Relaxed structures: Sc2GeN

Films of Sc2GeN were cut with (10-10) or (11-20) faces. Each has the bulk's composition, and bare surfaces. Indices refer to the conventional cell of the ordered crystal (P63/mmc). The in-plane lattice was held at the bulk's, and all atoms relaxed.

Sc2GeN (P63/mmc), relaxed in r2SCAN+rVV10:
{"group": "P6_3/mmc", "cell": {"a": 3.232, "c": 13.459}, "sites": [["Ge", "2c", "1/3", "2/3", 0.25], ["N", "2a", 0, 0, 0], ["Sc", "4f", "1/3", "2/3", 0.5903]]}

The (10-10) surface of Sc2GeN (P63/mmc), 13.9 Å film, relaxed in r2SCAN:
40
Lattice="3.2414 0 0 0 13.4852 0 0 0 25.9356" pbc="T T F"
Sc 0 8.289 6.558
Sc 0 11.939 6.558
Ge 0 3.371 6.682
N 1.621 7.145 7.331
N 1.621 13.083 7.331
Sc 0 1.02 8.077
Sc 0 5.722 8.077
Ge 0 10.114 8.497
Ge 1.621 3.371 8.848
Sc 1.621 8.006 9.333
Sc 1.621 12.222 9.333
N 0 0.041 10.145
N 0 6.702 10.145
Sc 1.621 1.311 11.001
Sc 1.621 5.431 11.001
Ge 1.621 10.114 11.307
Sc 0 7.888 12.049
Sc 0 12.34 12.049
Ge 0 3.371 12.174
N 1.621 0 12.968
N 1.621 6.743 12.968
Ge 0 10.114 13.762
Sc 0 1.146 13.887
Sc 0 5.597 13.887
Ge 1.621 3.371 14.629
Sc 1.621 8.054 14.935
Sc 1.621 12.174 14.935
N 0 6.784 15.79
N 0 13.444 15.79
Sc 1.621 1.263 16.603
Sc 1.621 5.48 16.603
Ge 1.621 10.114 17.088
Ge 0 3.371 17.438
Sc 0 7.763 17.858
Sc 0 12.465 17.858
N 1.621 0.402 18.605
N 1.621 6.34 18.605
Ge 0 10.114 19.253
Sc 0 1.546 19.377
Sc 0 5.197 19.377

The (10-10) surface of Sc2GeN (P63/mmc), 13.9 Å film, relaxed in PBEsol:
40
Lattice="3.2007 0 0 0 13.5088 0 0 0 25.9356" pbc="T T F"
Sc 0 8.293 6.641
Sc 0 11.97 6.641
Ge 0 3.377 6.754
N 1.6 7.141 7.388
N 1.6 13.122 7.388
Sc 0 1.016 8.154
Sc 0 5.738 8.154
Ge 0 10.132 8.577
Ge 1.6 3.377 8.956
Sc 1.6 8.004 9.379
Sc 1.6 12.259 9.379
N 0 0.04 10.179
N 0 6.715 10.179
Sc 1.6 1.287 11.037
Sc 1.6 5.468 11.037
Ge 1.6 10.132 11.296
Sc 0 7.904 12.061
Sc 0 12.359 12.061
Ge 0 3.377 12.175
N 1.6 0 12.968
N 1.6 6.754 12.968
Ge 0 10.132 13.761
Sc 0 1.15 13.875
Sc 0 5.605 13.875
Ge 1.6 3.377 14.639
Sc 1.6 8.041 14.898
Sc 1.6 12.222 14.898
N 0 6.794 15.756
N 0 13.469 15.756
Sc 1.6 1.249 16.556
Sc 1.6 5.505 16.556
Ge 1.6 10.132 16.98
Ge 0 3.377 17.358
Sc 0 7.77 17.782
Sc 0 12.493 17.782
N 1.6 0.387 18.548
N 1.6 6.368 18.548
Ge 0 10.132 19.182
Sc 0 1.539 19.294
Sc 0 5.216 19.294

The (11-20) surface of Sc2GeN (P63/mmc), 8.0 Å film, relaxed in r2SCAN:
40
Lattice="13.4852 0 0 0 5.6142 0 0 0 19.4015" pbc="T T F"
Sc 1.151 1.114 6.447
Sc 5.592 1.114 6.447
Sc 7.893 4.5 6.447
Sc 12.334 4.5 6.447
Ge 10.114 0.552 6.687
N 0 2.807 6.693
N 6.743 2.807 6.693
Ge 3.371 5.062 6.687
Ge 3.371 1.838 7.874
Ge 10.114 3.777 7.874
N 0 0 7.997
N 6.743 0 7.997
Sc 8.014 1.846 8.063
Sc 12.214 1.846 8.063
Sc 1.272 3.768 8.063
Sc 5.471 3.768 8.063
Ge 10.114 0.775 9.701
Sc 1.23 0.967 9.701
Sc 5.513 0.967 9.701
N 0 2.807 9.701
N 6.743 2.807 9.701
Sc 7.972 4.647 9.701
Sc 12.256 4.647 9.701
Ge 3.371 4.839 9.701
Sc 8.014 1.846 11.338
Sc 12.214 1.846 11.338
Sc 1.272 3.768 11.338
Sc 5.471 3.768 11.338
N 0 0 11.404
N 6.743 0 11.404
Ge 3.371 1.838 11.528
Ge 10.114 3.777 11.528
Ge 10.114 0.552 12.715
N 0 2.807 12.708
N 6.743 2.807 12.708
Ge 3.371 5.062 12.715
Sc 1.151 1.114 12.954
Sc 5.592 1.114 12.954
Sc 7.893 4.5 12.954
Sc 12.334 4.5 12.954

The (11-20) surface of Sc2GeN (P63/mmc), 8.0 Å film, relaxed in PBEsol:
40
Lattice="13.5088 0 0 0 5.5438 0 0 0 19.4015" pbc="T T F"
Sc 1.167 1.098 6.497
Sc 5.587 1.098 6.497
Sc 7.921 4.446 6.497
Sc 12.342 4.446 6.497
N 0 2.772 6.696
N 6.754 2.772 6.696
Ge 10.132 0.569 6.775
Ge 3.377 4.975 6.775
Ge 3.377 1.86 7.929
Ge 10.132 3.683 7.929
N 0 0 8.007
N 6.754 0 8.007
Sc 7.993 1.822 8.093
Sc 12.27 1.822 8.093
Sc 1.239 3.722 8.093
Sc 5.516 3.722 8.093
Ge 10.132 0.843 9.701
Sc 1.231 0.941 9.701
Sc 5.523 0.941 9.701
N 0 2.772 9.701
N 6.754 2.772 9.701
Sc 7.985 4.603 9.701
Sc 12.278 4.603 9.701
Ge 3.377 4.701 9.701
Sc 7.993 1.822 11.309
Sc 12.27 1.822 11.309
Sc 1.239 3.722 11.309
Sc 5.516 3.722 11.309
N 0 0 11.394
N 6.754 0 11.394
Ge 3.377 1.86 11.473
Ge 10.132 3.683 11.473
Ge 10.132 0.569 12.627
Ge 3.377 4.975 12.627
N 0 2.772 12.705
N 6.754 2.772 12.705
Sc 1.167 1.098 12.904
Sc 5.587 1.098 12.904
Sc 7.921 4.446 12.904
Sc 12.342 4.446 12.904

The (11-20) surface of Sc2GeN (P63/mmc), 8.0 Å film, relaxed in r2SCAN+rVV10:
40
Lattice="13.4586 0 0 0 5.5983 0 0 0 19.4015" pbc="T T F"
Sc 1.151 1.11 6.447
Sc 5.578 1.11 6.447
Sc 7.88 4.488 6.447
Sc 12.308 4.488 6.447
Ge 10.094 0.558 6.699
N 0 2.799 6.696
N 6.729 2.799 6.696
Ge 3.365 5.04 6.699
Ge 3.365 1.832 7.886
Ge 10.094 3.766 7.886
N 0 0 8.001
N 6.729 0 8.001
Sc 7.997 1.84 8.068
Sc 12.191 1.84 8.068
Sc 1.268 3.758 8.068
Sc 5.461 3.758 8.068
Ge 10.094 0.781 9.701
Sc 1.229 0.963 9.701
Sc 5.5 0.963 9.701
N 0 2.799 9.701
N 6.729 2.799 9.701
Sc 7.958 4.635 9.701
Sc 12.229 4.635 9.701
Ge 3.365 4.817 9.701
Sc 7.997 1.84 11.334
Sc 12.191 1.84 11.334
Sc 1.268 3.758 11.334
Sc 5.461 3.758 11.334
N 0 0 11.401
N 6.729 0 11.401
Ge 3.365 1.832 11.516
Ge 10.094 3.766 11.516
Ge 10.094 0.558 12.702
N 0 2.799 12.705
N 6.729 2.799 12.705
Ge 3.365 5.04 12.702
Sc 1.151 1.11 12.955
Sc 5.578 1.11 12.955
Sc 7.88 4.488 12.955
Sc 12.308 4.488 12.955
